Relaxed structures: Na2Ag2TeSe

In Na2Ag2TeSe, a fraction x of the Ag atoms was replaced by Au. Every composition used one cell of 12 atoms with 4 of these sites, and the atoms and the lattice relaxed.

Na2AgAuTeSe (Pmm2), relaxed in PBEsol:
{"group": "Pmm2", "cell": {"a": 4.341, "b": 4.351, "c": 7.27}, "sites": [["Ag", "1b", 0, 0.5, 0.4895], ["Au", "1c", 0.5, 0, 0.4937], ["Na", "1a", 0, 0, 0.1796], ["Na", "1d", 0.5, 0.5, 0.8382], ["Se", "1d", 0.5, 0.5, 0.2529], ["Te", "1a", 0, 0, 0.7462]]}
